Computed properties of MnCrS4 (P-3m1)

MnCrS4 was derived from CrS2 (P63/mmc) by making a 2 + 2 superlattice of Cr and Mn (0001) planes.

We optimised the atoms and lattice with plane-wave rev-vdW-DF2 in VASP, keeping the symmetry. We then ran HLE17 (VASP) on the result.

Computing times, on virtual CPUs of a shared Intel Xeon server
Method | k-points | One run
rev-vdW-DF2 (VASP) | 12×12×1 | not given
HLE17 (VASP) | 12×12×1 | not given
PBEsol+DMFT (w2dynamics) | 12×12×2 | 17 min on 8 CPUs
One run is the wall time to compute the 12-atom cell from scratch, at fixed geometry with those k-points, plus any analysis of its bands, orbitals and charges, which differs between methods. DMFT's k-points and times are for primitive cells, which can have fewer atoms, and one run covers its bands and all the iterations of its loop.

The formation energy's elemental references include antiferromagnetic fcc Mn and the S8 molecule. HLE17 is the meta-GGA TPSS with its exchange raised by a quarter and its correlation halved, for band gaps. The density of states is a broadened average over interpolated bands, and can be 20% or more from the value at the Fermi level itself. The spins were started parallel, and another order may lie lower.

data_MnCrS4
_symmetry_space_group_name_H-M 'P-3m1'
_symmetry_Int_Tables_number 164
_cell_length_a 3.05
_cell_length_b 3.05
_cell_length_c 23.97
_cell_angle_alpha 90
_cell_angle_beta 90
_cell_angle_gamma 120
loop_
_atom_site_label
_atom_site_fract_x
_atom_site_fract_y
_atom_site_fract_z
S1 0.6667 0.3333 0.1819
S2 0.3333 0.6667 0.3123
S3 0.6667 0.3333 0.0629
S4 0.3333 0.6667 0.4343
Mn1 0 0 0.1225
Cr1 0 0 0.3733

Property | rev-vdW-DF2 | HLE17
Formation energy (eV/atom) | −0.729 | n/a
Spin moment per atom (μB) | 0.17 | 0.83
Volume per atom (Å³) | 16.09 | n/a
Density of states within 0.4 eV of E_F (states/eV per atom) | 0.34 | 0.41

It has no band gap in rev-vdW-DF2, and the states at the Fermi level are mainly Mn d. r2SCAN+D3(BJ) in the program VASP has no result, as its relaxation didn't settle in 14 steps. Dynamical mean-field theory (PBEsol+DMFT in w2dynamics; U = 4.5 eV and J = 0.7 eV on Cr d; U = 6 eV and J = 0.76 eV on Mn d; a static U of 3 eV on S p) describes the paramagnet at 600 K. Such results depend on U and J, and some true Mott insulators stay metals. The paramagnet is a metal whose quasiparticles are damped, so its mass enhancement is rough. It has a mass enhancement of 2.9 and unscreened d moments of up to 1.3 μB.